Computed properties of Cs3VCr2F12 (Amm2)

This crystal was modelled from CsVF4 (P-62m; itself made from CsCrF4 by substitution) by replacing 66.7% of the V by Cr in an ordered pattern.

We optimised the atoms and lattice with plane-wave PBEsol, keeping the symmetry. We then ran r2SCAN on the result. For comparison we relaxed it with the machine-learned potential PET-OMat-S.

Computing times, on virtual CPUs of a shared Intel Xeon (Granite Rapids) server
Method | k-points | One run
PBEsol | 4×4×8 | 2.4 min on 8 CPUs
r2SCAN | 4×4×8 | 5.1 min on 4 CPUs
HSE03 | 2×2×4 | 6 min on 4 CPUs
PET-OMat-S | n/a | under 1 s on 1 CPU
One run is the wall time to compute the 18-atom cell from scratch, at fixed geometry with those k-points, plus any analysis of its bands, orbitals and charges, which differs between methods.

PBEsol often misses the gap of magnetic compounds like this one. Bulk Cs3VCr2F12 was computed with parallel spins. At its relaxed geometry under PBEsol, the lower of two antiparallel starts ends within 15 meV per magnetic atom, so the true order is left open.

The crystal is orthorhombic (Amm2). Its primitive cell in POSCAR format:
Cs3VCr2F12
1.0
9.5735 0.0023 0
-4.7848 8.2875 0
0 0 3.8782
F V Cr Cs
12 1 2 3
Direct
0.1622 0.4431 0
0.5592 0.7187 0
0.2781 0.8377 0
0.8378 0.2809 0
0.7219 0.5596 0
0.4408 0.1595 0
0.8293 0.9996 0
0.1707 0.1703 0
0 0.83 0
0.2201 0 0.5
0.7799 0.7799 0.5
0 0.2229 0.5
0 0.2274 0
0.7744 0.7743 0
0.2256 0.9998 0
0 0.577 0.5
0.4336 0.4265 0.5
0.5664 0.9929 0.5

Property | Method and value
Formation energy (eV/atom) | PBEsol gives −2.798
Spin moment per atom (μB) | PBEsol gives 0.44, r2SCAN gives 0.44
Volume per atom (Å³) | PBEsol gives 17.10, PET-OMat-S gives 18.62
Bulk modulus (GPa) | PET-OMat-S gives 28

It has no band gap in PBEsol, and the states at the Fermi level are mainly V d.

At 0 K, PET-OMat-S finds it unstable, with imaginary vibration in a supercell of 72 atoms (down to 45i cm⁻¹).